Relaxed structures: Cs2TeOF4

In Cs2TeOF4, one Te atom in 4 was replaced by Se, Sb or Bi. All runs used one cell of 32 atoms, in which the atoms and the lattice relaxed.

Cs2TeOF4 (Cmcm), relaxed in r2SCAN:
{"group": "Cmcm", "cell": {"a": 6.688, "b": 14.457, "c": 7.243}, "sites": [["Cs", "4c", 0, 0.0596, 0.75], ["Cs", "4c", 0, 0.2591, 0.25], ["F", "16h", 0.2244, 0.3901, 0.5508], ["O", "4c", 0, 0.2684, 0.75], ["Te", "4c", 0, 0.3928, 0.75]]}

Cs2TeOF4 (Cmcm), relaxed in PBEsol:
{"group": "Cmcm", "cell": {"a": 6.669, "b": 14.654, "c": 7.181}, "sites": [["Cs", "4c", 0, 0.0623, 0.75], ["Cs", "4c", 0, 0.2569, 0.25], ["F", "16h", 0.2258, 0.3886, 0.5477], ["O", "4c", 0, 0.2659, 0.75], ["Te", "4c", 0, 0.3893, 0.75]]}

Cs2TeOF4 (Cmcm), relaxed in r2SCAN+D3(BJ)-ATM:
{"group": "Cmcm", "cell": {"a": 6.67, "b": 14.289, "c": 7.215}, "sites": [["Cs", "4c", 0, 0.0584, 0.25], ["Cs", "4c", 0, 0.2597, 0.75], ["F", "16h", 0.2247, 0.3906, 0.0502], ["O", "4c", 0, 0.2678, 0.25], ["Te", "4c", 0, 0.3936, 0.25]]}

Cs2TeOF4 (Cmcm), relaxed in HSE06:
{"group": "Cmcm", "cell": {"a": 6.763, "b": 15.164, "c": 7.246}, "sites": [["Cs", "4c", 0, 0.0695, 0.25], ["Cs", "4c", 0, 0.2553, 0.75], ["F", "16h", 0.2202, 0.387, 0.0506], ["O", "4c", 0, 0.2706, 0.25], ["Te", "4c", 0, 0.3887, 0.25]]}

Se substituting for Te in Cs2TeOF4 (Cmcm), 1 in 4, relaxed in r2SCAN:
32
Lattice="3.3161 -7.2273 0 6.6327 0.0001 7.2212 -6.6327 -0.0001 7.2212" pbc="T T T"
Cs -0.002 -0.865 1.802
F 5.143 -5.602 3.237
F 1.503 -5.65 3.273
F -1.818 -1.58 3.977
F 1.886 -1.584 4.027
Cs 3.382 -6.479 5.416
Cs -0.005 -3.747 5.416
Cs 6.635 -3.724 5.416
O -3.321 -3.34 5.416
O 3.318 -3.299 5.416
Se 3.32 -1.688 5.416
Te -3.321 -1.543 5.416
F 1.886 -1.584 6.805
F 4.752 -1.59 6.807
F -4.82 -1.586 6.86
F -1.818 -1.58 6.855
F -1.51 -5.652 7.574
F 1.503 -5.65 7.559
F 5.143 -5.602 7.595
F 8.13 -5.604 7.611
Te 0 -5.669 9.005
Te 6.633 -5.669 9.048
O 0 -3.871 8.974
Cs -3.317 -3.45 9.038
Cs 3.316 -3.45 9.015
Cs -0.002 -0.865 9.03
O 6.633 -3.871 9.079
F 1.498 -5.605 10.442
F 5.123 -5.652 10.479
F -1.881 -1.59 11.246
F 1.812 -1.585 11.193
Cs 3.256 -6.406 12.637

Se substituting for Te in Cs2TeOF4 (Cmcm), 1 in 4, relaxed in PBEsol:
32
Lattice="3.3007 -7.3197 0 6.6072 0.0026 7.156 -6.6072 -0.0026 7.156" pbc="T T T"
Cs -0.005 -0.916 1.782
F 5.113 -5.645 3.235
F 1.503 -5.707 3.267
F -1.798 -1.619 3.921
F 1.868 -1.614 3.976
Cs 3.366 -6.554 5.367
Cs 0 -3.767 5.367
Cs 6.602 -3.74 5.367
O -3.302 -3.422 5.367
O 3.297 -3.367 5.367
Se 3.304 -1.744 5.367
Te -3.308 -1.616 5.367
F -4.812 -1.635 6.82
F -1.798 -1.619 6.813
F 1.868 -1.614 6.758
F 4.737 -1.629 6.762
F -1.517 -5.71 7.488
F 1.503 -5.707 7.467
F 5.113 -5.645 7.499
F 8.113 -5.648 7.522
Te -0.001 -5.694 8.925
O -0.002 -3.886 8.888
Cs 3.301 -3.525 8.927
Te 6.606 -5.691 8.965
O 6.606 -3.883 9.002
Cs -3.306 -3.528 8.963
Cs -0.005 -0.916 8.952
F 1.506 -5.65 10.368
F 5.09 -5.708 10.402
F -1.871 -1.632 11.128
F 1.795 -1.632 11.069
Cs 3.246 -6.454 12.523

Se substituting for Te in Cs2TeOF4 (Cmcm), 1 in 4, relaxed in r2SCAN+D3(BJ)-ATM:
32
Lattice="3.308 -7.1451 0 6.6154 -0.0004 7.196 -6.6154 0.0004 7.196" pbc="T T T"
Cs -0.001 -0.838 1.797
F 5.127 -5.547 3.226
F 1.502 -5.59 3.266
F -1.812 -1.556 3.959
F 1.882 -1.56 4.009
Cs 3.373 -6.413 5.397
Cs -0.005 -3.711 5.397
Cs 6.619 -3.693 5.397
O -3.313 -3.311 5.397
O 3.31 -3.271 5.397
Se 3.313 -1.66 5.397
Te -3.313 -1.515 5.397
F -4.81 -1.562 6.839
F -1.812 -1.556 6.835
F 1.882 -1.56 6.785
F 4.742 -1.566 6.787
F -1.507 -5.593 7.542
F 1.502 -5.59 7.528
F 5.127 -5.547 7.568
F 8.111 -5.549 7.582
O 0 -3.819 8.943
Te 0.001 -5.617 8.972
Te 6.616 -5.617 9.018
O 6.615 -3.819 9.047
Cs -3.308 -3.402 9.006
Cs 3.308 -3.403 8.984
Cs -0.001 -0.838 8.997
F 5.109 -5.594 10.448
F 1.495 -5.548 10.408
F -1.874 -1.566 11.203
F 1.805 -1.562 11.151
Cs 3.247 -6.349 12.593

Se substituting for Te in Cs2TeOF4 (Cmcm), 1 in 4, relaxed in HSE06:
32
Lattice="3.3377 -7.5504 0 6.6904 0.0068 7.2243 -6.6904 -0.0068 7.2243" pbc="T T T"
Cs -0.01 -1.042 1.793
F 1.484 -5.87 3.273
F 5.212 -5.807 3.251
F -1.853 -1.681 3.981
F 1.918 -1.674 4.039
Cs 3.406 -6.702 5.418
Cs 0.004 -3.868 5.418
Cs 6.679 -3.834 5.418
O -3.341 -3.457 5.418
O 3.327 -3.391 5.418
Se 3.339 -1.786 5.418
Te -3.349 -1.668 5.418
F 1.918 -1.674 6.798
F 4.755 -1.7 6.801
F -4.838 -1.702 6.863
F -1.853 -1.681 6.855
F -1.503 -5.87 7.586
F 1.484 -5.87 7.564
F 5.212 -5.807 7.586
F 8.179 -5.813 7.611
Te -0.003 -5.873 9.015
Te 6.687 -5.866 9.046
O -0.002 -4.082 8.983
Cs 3.339 -3.659 9.008
Cs -0.01 -1.042 9.043
O 6.689 -4.075 9.078
Cs -3.352 -3.666 9.053
F 1.489 -5.82 10.45
F 5.187 -5.863 10.475
F 1.852 -1.695 11.197
F -1.935 -1.706 11.26
Cs 3.294 -6.562 12.642

Sb substituting for Te in Cs2TeOF4 (Cmcm), 1 in 4, spin-polarized, relaxed in r2SCAN:
32
Lattice="3.3344 -7.2874 0 6.6636 -0.0023 7.2425 -6.6636 0.0023 7.2425" pbc="T T T"
Cs 0.001 -0.867 1.817
F 1.507 -5.708 3.247
F 5.165 -5.646 3.242
F -1.836 -1.63 3.986
F 1.88 -1.499 4.012
Cs 3.348 -6.444 5.432
Cs 0.007 -3.803 5.432
Cs 6.66 -3.791 5.432
O 3.338 -3.544 5.432
O -3.342 -3.383 5.432
Sb 3.337 -1.709 5.432
Te -3.334 -1.585 5.432
F 4.8 -1.494 6.848
F -4.837 -1.616 6.875
F -1.836 -1.63 6.877
F 1.88 -1.499 6.852
F -1.499 -5.699 7.606
F 1.507 -5.708 7.617
F 5.165 -5.646 7.621
F 8.159 -5.646 7.61
O 0.004 -3.913 9.013
Cs 0.001 -0.867 9.047
Te 0.001 -5.713 9.051
Te 6.665 -5.715 9.055
O 6.668 -3.916 9.094
Cs -3.331 -3.524 9.051
Cs 3.332 -3.526 9.055
F 5.164 -5.701 10.501
F 1.496 -5.644 10.497
F 1.827 -1.618 11.231
F -1.863 -1.491 11.258
Cs 3.318 -6.422 12.674

Sb substituting for Te in Cs2TeOF4 (Cmcm), 1 in 4, spin-polarized, relaxed in PBEsol:
32
Lattice="3.3263 -7.3883 0 6.6449 -0.0034 7.1813 -6.6449 0.0034 7.1813" pbc="T T T"
Cs 0.002 -0.927 1.805
F 1.524 -5.785 3.232
F 5.145 -5.677 3.235
F -1.822 -1.682 3.932
F 1.864 -1.517 3.959
Cs 3.353 -6.489 5.386
Cs 0.005 -3.832 5.386
Cs 6.643 -3.814 5.386
O 3.323 -3.622 5.386
O -3.328 -3.475 5.386
Sb 3.329 -1.777 5.386
Te -3.326 -1.668 5.386
F -4.833 -1.677 6.841
F -1.822 -1.682 6.84
F 1.864 -1.517 6.813
F 4.801 -1.523 6.81
F -1.506 -5.774 7.518
F 1.524 -5.785 7.54
F 5.145 -5.677 7.537
F 8.135 -5.678 7.516
O 0.006 -3.931 8.901
Te 0.002 -5.74 8.971
Te 6.647 -5.743 8.982
Cs -3.322 -3.61 8.967
Cs 3.323 -3.614 8.987
Cs 0.002 -0.927 8.967
O 6.651 -3.935 9.053
F 5.139 -5.778 10.435
F 1.49 -5.674 10.437
F 1.812 -1.68 11.113
F -1.844 -1.52 11.143
Cs 3.296 -6.481 12.567

Sb substituting for Te in Cs2TeOF4 (Cmcm), 1 in 4, spin-polarized, relaxed in r2SCAN+D3(BJ)-ATM:
32
Lattice="3.325 -7.2048 0 6.6447 -0.0022 7.216 -6.6447 0.0022 7.216" pbc="T T T"
Cs 0.001 -0.838 1.809
F 1.502 -5.646 3.242
F 5.146 -5.594 3.234
F -1.829 -1.603 3.968
F 1.873 -1.479 3.992
Cs 3.336 -6.397 5.412
Cs 0.008 -3.765 5.412
Cs 6.641 -3.756 5.412
O 3.33 -3.517 5.412
O -3.333 -3.35 5.412
Sb 3.328 -1.683 5.412
Te -3.325 -1.553 5.412
F 1.873 -1.479 6.832
F 4.789 -1.473 6.828
F -4.826 -1.587 6.853
F -1.829 -1.603 6.856
F -1.496 -5.637 7.573
F 1.502 -5.646 7.582
F 5.146 -5.594 7.59
F 8.142 -5.592 7.581
Te 0.001 -5.66 9.018
Te 6.646 -5.662 9.022
O 0.004 -3.86 8.986
Cs -3.322 -3.474 9.02
Cs 3.323 -3.476 9.02
Cs 0.001 -0.838 9.015
O 6.648 -3.863 9.054
F 1.498 -5.59 10.459
F 5.148 -5.639 10.467
F 1.819 -1.589 11.186
F -1.856 -1.471 11.212
Cs 3.312 -6.362 12.628

Sb substituting for Te in Cs2TeOF4 (Cmcm), 1 in 4, spin-polarized, relaxed in HSE06:
32
Lattice="3.367 -7.6229 0 6.7359 0.0009 7.2487 -6.7359 -0.0009 7.2487" pbc="T T T"
Cs -0.003 -1.06 1.824
F 1.507 -5.95 3.242
F 5.256 -5.836 3.248
F -1.888 -1.764 3.99
F 1.92 -1.579 4.021
Cs 3.398 -6.583 5.437
Cs 0.005 -3.937 5.437
Cs 6.732 -3.911 5.437
O 3.366 -3.65 5.437
O -3.381 -3.523 5.437
Sb 3.371 -1.82 5.437
Te -3.375 -1.732 5.437
F -4.866 -1.754 6.884
F -1.888 -1.764 6.883
F 1.92 -1.579 6.852
F 4.828 -1.584 6.85
F -1.494 -5.938 7.612
F 1.507 -5.95 7.631
F 5.256 -5.836 7.625
F 8.207 -5.842 7.608
O 0.007 -4.129 8.987
Cs -0.003 -1.06 9.049
Te 0.001 -5.921 9.056
Te 6.737 -5.92 9.066
O 6.742 -4.128 9.135
Cs -3.37 -3.752 9.05
Cs 3.365 -3.751 9.072
F 5.242 -5.937 10.51
F 1.471 -5.843 10.513
F 1.87 -1.753 11.238
F -1.908 -1.585 11.272
Cs 3.339 -6.599 12.685

Bi substituting for Te in Cs2TeOF4 (Cmcm), 1 in 4, spin-polarized, relaxed in r2SCAN:
32
Lattice="3.3655 -7.2376 0 6.7372 0.0025 7.2213 -6.7372 -0.0025 7.2213" pbc="T T T"
Cs -0.002 -0.872 1.784
F 1.52 -5.629 3.203
F 5.25 -5.693 3.31
F 1.802 -1.648 3.908
F -1.854 -1.588 3.973
Cs 3.296 -6.493 5.416
Cs 0.028 -3.709 5.416
Cs 6.71 -3.679 5.416
O 3.35 -3.373 5.416
O -3.363 -3.341 5.416
Te -3.358 -1.543 5.416
Bi 3.359 -1.237 5.416
F 4.884 -1.661 6.942
F -4.853 -1.569 6.855
F -1.854 -1.588 6.859
F 1.802 -1.648 6.924
F 5.25 -5.693 7.522
F 8.208 -5.704 7.511
F -1.505 -5.619 7.626
F 1.52 -5.629 7.629
O 6.745 -3.897 8.946
Te 6.737 -5.692 8.986
Cs -3.374 -3.474 9.001
Cs -0.002 -0.872 9.048
Te 0 -5.694 9.068
O 0.008 -3.899 9.108
Cs 3.364 -3.472 9.052
F 5.232 -5.617 10.428
F 1.471 -5.707 10.542
F -1.854 -1.664 11.111
F 1.884 -1.567 11.199
Cs 3.443 -6.332 12.637

Bi substituting for Te in Cs2TeOF4 (Cmcm), 1 in 4, spin-polarized, relaxed in PBEsol:
32
Lattice="3.3451 -7.3234 0 6.7078 0.0079 7.1684 -6.7078 -0.0079 7.1684" pbc="T T T"
Cs -0.007 -0.918 1.762
F 1.52 -5.66 3.194
F 5.215 -5.759 3.313
F 1.771 -1.697 3.858
F -1.832 -1.611 3.926
Cs 3.267 -6.527 5.376
Cs 0.038 -3.714 5.376
Cs 6.658 -3.698 5.376
O -3.333 -3.412 5.376
O 3.322 -3.437 5.376
Te -3.342 -1.605 5.376
Bi 3.332 -1.311 5.376
F -4.842 -1.614 6.824
F -1.832 -1.611 6.827
F 1.771 -1.697 6.894
F 4.85 -1.723 6.921
F 5.215 -5.759 7.44
F 8.192 -5.768 7.435
F -1.508 -5.655 7.559
F 1.52 -5.66 7.558
O 6.714 -3.905 8.845
Te 6.709 -5.709 8.91
Cs -3.362 -3.541 8.93
Te 0.001 -5.717 9.011
Cs 3.346 -3.533 8.991
Cs -0.007 -0.918 8.991
O 0.007 -3.913 9.076
F 5.2 -5.647 10.362
F 1.484 -5.776 10.486
F -1.857 -1.731 11
F 1.866 -1.606 11.097
Cs 3.444 -6.344 12.545

Bi substituting for Te in Cs2TeOF4 (Cmcm), 1 in 4, spin-polarized, relaxed in r2SCAN+D3(BJ)-ATM:
32
Lattice="3.3583 -7.1526 0 6.7196 0.0011 7.1926 -6.7196 -0.0011 7.1926" pbc="T T T"
Cs 0 -0.842 1.779
F 1.519 -5.572 3.197
F 5.234 -5.632 3.3
F 1.8 -1.626 3.888
F -1.848 -1.568 3.952
Cs 3.292 -6.428 5.394
Cs 0.029 -3.677 5.394
Cs 6.695 -3.639 5.394
O -3.358 -3.312 5.394
O 3.347 -3.338 5.394
Te -3.348 -1.515 5.394
Bi 3.352 -1.204 5.394
F -1.848 -1.568 6.837
F -4.842 -1.541 6.832
F 1.8 -1.626 6.901
F 4.877 -1.631 6.916
F 5.234 -5.632 7.489
F 8.186 -5.643 7.477
F -1.503 -5.561 7.589
F 1.519 -5.572 7.592
O 6.728 -3.843 8.915
Te 0 -5.638 9.029
Te 6.72 -5.637 8.952
Cs -3.364 -3.426 8.967
Cs 3.355 -3.425 9.014
Cs 0 -0.842 9.01
O 0.008 -3.844 9.066
F 5.216 -5.56 10.393
F 1.467 -5.644 10.505
F -1.843 -1.633 11.066
F 1.878 -1.54 11.149
Cs 3.433 -6.284 12.587

Bi substituting for Te in Cs2TeOF4 (Cmcm), 1 in 4, spin-polarized, relaxed in HSE06:
32
Lattice="3.3868 -7.5979 0 6.8001 0.0121 7.2381 -6.8001 -0.0121 7.2381" pbc="T T T"
Cs -0.014 -1.064 1.77
F 1.5 -5.85 3.209
F 5.32 -5.937 3.317
F 1.811 -1.76 3.918
F -1.895 -1.683 3.988
Cs 3.31 -6.717 5.429
Cs 0.025 -3.824 5.429
Cs 6.757 -3.824 5.429
O -3.375 -3.46 5.429
O 3.345 -3.54 5.429
Te -3.391 -1.669 5.429
Bi 3.376 -1.41 5.429
F 1.811 -1.76 6.939
F -4.873 -1.702 6.869
F -1.895 -1.683 6.869
F 4.883 -1.824 6.972
F 8.277 -5.962 7.538
F 5.32 -5.937 7.541
F -1.488 -5.827 7.648
F 1.5 -5.85 7.648
O 6.817 -4.12 8.928
Te 6.801 -5.906 8.999
Cs -3.414 -3.698 9.012
Te 0.001 -5.918 9.096
Cs 3.387 -3.686 9.083
Cs -0.014 -1.064 9.088
O 0.017 -4.132 9.167
F 5.312 -5.815 10.447
F 1.476 -5.974 10.557
F -1.918 -1.836 11.123
F 1.927 -1.69 11.227
Cs 3.492 -6.446 12.667
